Relaxed structures: Hf5ZrN6

Films of Hf5ZrN6 with (10-10) faces were cut to different thicknesses. Each has the bulk's composition, and bare surfaces. Indices refer to the conventional cell of the ordered crystal (P-62m). On the hexagonal axes of the simpler crystal in which Zr and Hf aren't told apart, (10-10) is of the type {11-20}. The in-plane lattice was held at the bulk's, and all atoms relaxed.

The (10-10) surface of Hf5ZrN6 (P-62m), 4.7 Å film, relaxed in PBE:
12
Lattice="5.4822 0 0 0 5.459 0 0 0 16.1961" pbc="T T F"
Hf 5.186 0 6.605
N 3.665 1.374 6.61
Hf 2.12 2.73 6.603
N 3.665 4.085 6.61
Zr 2.677 0 8.098
N 0.898 1.372 8.098
Hf 4.629 2.73 8.098
N 0.898 4.087 8.098
Hf 5.186 0 9.591
N 3.665 1.374 9.586
Hf 2.12 2.73 9.593
N 3.665 4.085 9.586

The (10-10) surface of Hf5ZrN6 (P-62m), 9.5 Å film, relaxed in PBE:
24
Lattice="5.4822 0 0 0 5.459 0 0 0 20.9439" pbc="T T F"
Hf 5.214 0 6.59
Hf 2.096 2.73 6.586
N 3.667 1.375 6.661
N 3.667 4.084 6.661
N 0.898 1.371 8.003
N 0.898 4.088 8.003
Zr 2.718 0 8.097
Hf 4.586 2.73 8.105
Hf 5.464 0 9.661
N 3.661 1.369 9.735
Hf 1.846 2.73 9.657
N 3.661 4.09 9.735
N 0.92 1.369 11.209
N 0.92 4.09 11.209
Hf 2.723 0 11.283
Hf 4.587 2.73 11.287
Zr 5.459 0 12.847
Hf 1.845 2.73 12.839
N 3.639 1.371 12.94
N 3.639 4.088 12.94
N 0.926 1.375 14.283
N 0.926 4.084 14.283
Hf 2.473 0 14.354
Hf 4.837 2.73 14.358

The (10-10) surface of Hf5ZrN6 (P-62m), 14.2 Å film, relaxed in PBE:
36
Lattice="5.4822 0 0 0 5.459 0 0 0 25.6916" pbc="T T F"
Hf 5.216 0 6.595
Hf 2.098 2.73 6.586
N 3.668 1.375 6.658
N 3.668 4.084 6.658
N 0.899 1.371 8.006
N 0.899 4.088 8.006
Zr 2.717 0 8.095
Hf 4.588 2.73 8.104
Hf 5.468 0 9.664
N 3.661 1.369 9.724
Hf 1.841 2.73 9.658
N 3.661 4.09 9.724
N 0.921 1.371 11.242
N 0.921 4.088 11.242
Hf 2.734 0 11.265
Hf 4.576 2.73 11.27
Zr 0.006 0 12.846
N 3.633 1.371 12.846
Hf 1.814 2.73 12.846
N 3.633 4.088 12.846
Hf 2.734 0 14.426
N 0.921 1.371 14.449
Hf 4.576 2.73 14.422
N 0.921 4.088 14.449
Hf 5.468 0 16.027
N 3.661 1.369 15.967
Hf 1.841 2.73 16.034
N 3.661 4.09 15.967
Zr 2.717 0 17.597
Hf 4.588 2.73 17.588
N 0.899 1.371 17.686
N 0.899 4.088 17.686
N 3.668 1.375 19.033
N 3.668 4.084 19.033
Hf 5.216 0 19.097
Hf 2.098 2.73 19.106
